Relaxed structures: NbSnS2Se2

Biaxial strain was applied to NbSnS2Se2 in the (0001) plane. Positive strain is tensile. The atoms and the rest of the lattice relaxed, so that the only stress is the imposed one.

NbSnS2Se2 (P3m1), -1.6% biaxial strain in the (0001) plane, relaxed in rev-vdW-DF2 (VASP):
{"group": "P3m1", "cell": {"a": 3.54, "c": 12.304}, "sites": [["Nb", "1a", 0, 0, 0.8809], ["S", "1b", "1/3", "2/3", 0.5044], ["S", "1b", "1/3", "2/3", 0.9985], ["Se", "1a", 0, 0, 0.2412], ["Se", "1c", "2/3", "1/3", 0.7461], ["Sn", "1c", "2/3", "1/3", 0.3788]]}

NbSnS2Se2 (P3m1), -0.8% biaxial strain in the (0001) plane, relaxed in rev-vdW-DF2 (VASP):
{"group": "P3m1", "cell": {"a": 3.569, "c": 12.244}, "sites": [["Nb", "1a", 0, 0, 0.8808], ["S", "1b", "1/3", "2/3", 0.5045], ["S", "1b", "1/3", "2/3", 0.9978], ["Se", "1a", 0, 0, 0.2416], ["Se", "1c", "2/3", "1/3", 0.7462], ["Sn", "1c", "2/3", "1/3", 0.3791]]}

NbSnS2Se2 (P3m1), +0.8% biaxial strain in the (0001) plane, relaxed in rev-vdW-DF2 (VASP):
{"group": "P3m1", "cell": {"a": 3.626, "c": 12.12}, "sites": [["Nb", "1a", 0, 0, 0.8805], ["S", "1b", "1/3", "2/3", 0.5048], ["S", "1b", "1/3", "2/3", 0.9964], ["Se", "1a", 0, 0, 0.2423], ["Se", "1c", "2/3", "1/3", 0.7464], ["Sn", "1c", "2/3", "1/3", 0.3796]]}

NbSnS2Se2 (P3m1), +1.6% biaxial strain in the (0001) plane, relaxed in rev-vdW-DF2 (VASP):
{"group": "P3m1", "cell": {"a": 3.655, "c": 12.059}, "sites": [["Nb", "1a", 0, 0, 0.8804], ["S", "1b", "1/3", "2/3", 0.5049], ["S", "1b", "1/3", "2/3", 0.9957], ["Se", "1a", 0, 0, 0.2426], ["Se", "1c", "2/3", "1/3", 0.7466], ["Sn", "1c", "2/3", "1/3", 0.3798]]}

NbSnS2Se2 (P3m1), +1.6% biaxial strain in the (0001) plane, other dimensions held, relaxed in rev-vdW-DF2 (VASP):
{"group": "P3m1", "cell": {"a": 3.655, "c": 12.205}, "sites": [["Nb", "1a", 0, 0, 0.8806], ["S", "1b", "1/3", "2/3", 0.5032], ["S", "1b", "1/3", "2/3", 0.9947], ["Se", "1a", 0, 0, 0.2438], ["Se", "1c", "2/3", "1/3", 0.7482], ["Sn", "1c", "2/3", "1/3", 0.3796]]}
